Tetragonal Mg2ZrCu4Ge from first principles

This crystal was built from Mg2ZrRh4Ge (P4/mmm) by replacing Rh by Cu.

r2SCAN: meta-GGA DFT (our DFT code), gave the structure
HSE06: hybrid DFT (our DFT code), relaxed for itself
PBEsol: plane-wave DFT (our DFT code), relaxed for itself
SevenNet-0: machine-learned potential, relaxed for itself

Computing times, on virtual CPUs of a shared AMD EPYC server
Method | k-points | One run
r2SCAN (our DFT code) | 9×9×6 | 63 s on 1 CPU
PBEsol (our DFT code) | 9×9×6 | 42 s on 1 CPU
OFR2 (VASP) | 9×9×6 | not given
r2SCAN+SOC (our DFT code) | 9×9×6 | 82 s on 2 CPUs
HSE06 (our DFT code) | 7×7×5 | 45 s on 6 CPUs
SevenNet-0 | n/a | under 1 s on 1 CPU
One run is the wall time to compute the 8-atom cell from scratch, at fixed geometry with those k-points, plus any analysis of its bands, orbitals and charges, which differs between methods.

A machine-learned potential finds that this structure, once disturbed, distorts and gains at least 6 meV per atom. HSE06 tends to make a metal's bands too wide and its moments too large, so a GGA is often nearer to measurement. The density of states is a broadened average over interpolated bands, and can be 20% or more from the value at the Fermi level itself.

Formation energy (eV/atom): r2SCAN gives −0.030, HSE06 gives −0.037, PBEsol gives −0.056, SevenNet-0 gives −0.075
Volume per atom (Å³): r2SCAN gives 15.28, HSE06 gives 15.68, PBEsol gives 15.06, SevenNet-0 gives 15.63
Bulk modulus (GPa): HSE06 gives 87, PBEsol gives 99, SevenNet-0 gives 90
Density of states at E_F (states/eV per atom): r2SCAN gives 0.36, HSE06 gives 0.30, PBEsol gives 0.39
Shear modulus (GPa): PBEsol gives 50, SevenNet-0 gives 25
Debye temperature from elasticity (K): PBEsol gives 373, SevenNet-0 gives 269
Highest phonon at Γ (cm⁻¹): HSE06 gives 303, PBEsol gives 315, SevenNet-0 gives 293

It has no band gap in r2SCAN. It has none in HSE06 either.

At 0 K, PBEsol finds no imaginary vibration at the zone centre, though SevenNet-0 finds it unstable, with imaginary vibration in a supercell of 64 atoms (down to 59i cm⁻¹).

The crystal is tetragonal (P4/mmm). Its primitive cell in fractional coordinates:
a, b, c = 4.203, 4.203, 6.92 Å; α, β, γ = 90°, 90°, 90°
Mg 0 0 0
Mg 0.5 0.5 0.5
Ge 0.5 0.5 0
Zr 0 0 0.5
Cu 0 0.5 0.2381
Cu 0 0.5 0.7619
Cu 0.5 0 0.2381
Cu 0.5 0 0.7619